Relaxed structures: Ni3C

The amount of Cl in Ni3C was varied, by putting it in place of one C atom in cells of 32 and 16 atoms. In each cell the atoms and the lattice relaxed.

Ni3C (R-3c), relaxed in r2SCAN-L (VASP):
{"group": "R-3c", "cell": {"a": 4.585, "c": 12.91}, "sites": [["C", "6b", 0, 0, 0], ["Ni", "18e", 0, 0.3271, 0.75]]}

Cl substituting for C in Ni3C (R-3c), 12.5% Cl, relaxed in r2SCAN (our DFT code):
{"group": "R-3", "cell": {"a": 9.277, "c": 12.814}, "sites": [["C", "3a", 0, 0, 0], ["C", "9d", 0, 0.5, 0.5], ["C", "9e", 0, 0.5, 0], ["Cl", "3b", 0, 0, 0.5], ["Ni", "18f", 0.0004, 0.8367, 0.749], ["Ni", "18f", 0.0007, 0.6649, 0.2489], ["Ni", "18f", 0.0024, 0.1649, 0.9155], ["Ni", "18f", 0.0117, 0.1978, 0.5888]]}

Cl substituting for C in Ni3C (R-3c), 12.5% Cl, relaxed in PBEsol (our DFT code):
{"group": "R-3", "cell": {"a": 9.229, "c": 12.788}, "sites": [["C", "3a", 0, 0, 0], ["C", "9d", 0, 0.5, 0.5], ["C", "9e", 0, 0.5, 0], ["Cl", "3b", 0, 0, 0.5], ["Ni", "18f", 0.0008, 0.8373, 0.7487], ["Ni", "18f", 0.0009, 0.6646, 0.2488], ["Ni", "18f", 0.0017, 0.1648, 0.9155], ["Ni", "18f", 0.011, 0.1965, 0.5882]]}

Cl substituting for C in Ni3C (R-3c), 12.5% Cl, relaxed in r2SCAN+rVV10 (our DFT code):
{"group": "R-3", "cell": {"a": 9.249, "c": 12.758}, "sites": [["C", "3a", 0, 0, 0], ["C", "9d", 0, 0.5, 0.5], ["C", "9e", 0, 0.5, 0], ["Cl", "3b", 0, 0, 0.5], ["Ni", "18f", 0.0003, 0.8374, 0.7489], ["Ni", "18f", 0.0005, 0.664, 0.2491], ["Ni", "18f", 0.0016, 0.1648, 0.9154], ["Ni", "18f", 0.0122, 0.198, 0.5885]]}

Cl substituting for C in Ni3C (R-3c), 12.5% Cl, relaxed in r2SCAN-L (VASP):
{"group": "R-3", "cell": {"a": 9.352, "c": 12.885}, "sites": [["C", "3a", 0, 0, 0], ["C", "9d", 0, 0.5, 0.5], ["C", "9e", 0, 0.5, 0], ["Cl", "3b", 0, 0, 0.5], ["Ni", "18f", 0.0001, 0.1632, 0.2507], ["Ni", "18f", 0.0009, 0.6646, 0.2486], ["Ni", "18f", 0.0027, 0.1652, 0.9157], ["Ni", "18f", 0.0128, 0.1992, 0.5895]]}

Cl substituting for C in Ni3C (R-3c), 12.5% Cl, relaxed in HSE06 (our DFT code):
{"group": "R-3", "cell": {"a": 9.286, "c": 12.727}, "sites": [["C", "3a", 0, 0, 0], ["C", "9d", 0, 0.5, 0.5], ["C", "9e", 0, 0.5, 0], ["Cl", "3b", 0, 0, 0.5], ["Ni", "18f", 0.0001, 0.3327, 0.417], ["Ni", "18f", 0.0008, 0.166, 0.2503], ["Ni", "18f", 0.0044, 0.1659, 0.916], ["Ni", "18f", 0.009, 0.1928, 0.5884]]}

Cl substituting for C in Ni3C (R-3c), 25% Cl, relaxed in r2SCAN (our DFT code):
{"group": "R-3", "cell": {"a": 4.701, "c": 25.912}, "sites": [["C", "3b", 0, 0, 0.5], ["C", "6c", 0, 0, 0.2443], ["Cl", "3a", 0, 0, 0], ["Ni", "18f", 0.0001, 0.6743, 0.127], ["Ni", "18f", 0.0082, 0.3849, 0.0466]]}

Cl substituting for C in Ni3C (R-3c), 25% Cl, relaxed in PBEsol (our DFT code):
{"group": "R-3", "cell": {"a": 4.677, "c": 25.778}, "sites": [["C", "3b", 0, 0, 0.5], ["C", "6c", 0, 0, 0.2442], ["Cl", "3a", 0, 0, 0], ["Ni", "18f", 0.0013, 0.6764, 0.1268], ["Ni", "18f", 0.007, 0.3841, 0.046]]}

Cl substituting for C in Ni3C (R-3c), 25% Cl, relaxed in r2SCAN+rVV10 (our DFT code):
{"group": "R-3", "cell": {"a": 4.69, "c": 25.733}, "sites": [["C", "3a", 0, 0, 0], ["C", "6c", 0, 0, 0.2558], ["Cl", "3b", 0, 0, 0.5], ["Ni", "18f", 0.0004, 0.324, 0.6269], ["Ni", "18f", 0.0087, 0.6231, 0.5463]]}

Cl substituting for C in Ni3C (R-3c), 25% Cl, relaxed in r2SCAN-L (VASP):
{"group": "R-3", "cell": {"a": 4.746, "c": 26.08}, "sites": [["C", "3a", 0, 0, 0], ["C", "6c", 0, 0, 0.2558], ["Cl", "3b", 0, 0, 0.5], ["Ni", "18f", 0.0004, 0.3253, 0.6271], ["Ni", "18f", 0.0091, 0.6201, 0.5468]]}

Cl substituting for C in Ni3C (R-3c), 25% Cl, relaxed in HSE06 (our DFT code):
{"group": "R-3", "cell": {"a": 4.705, "c": 25.744}, "sites": [["C", "3a", 0, 0, 0], ["C", "6c", 0, 0, 0.2564], ["Cl", "3b", 0, 0, 0.5], ["Ni", "18f", 0.001, 0.6697, 0.3732], ["Ni", "18f", 0.0022, 0.6317, 0.5465]]}
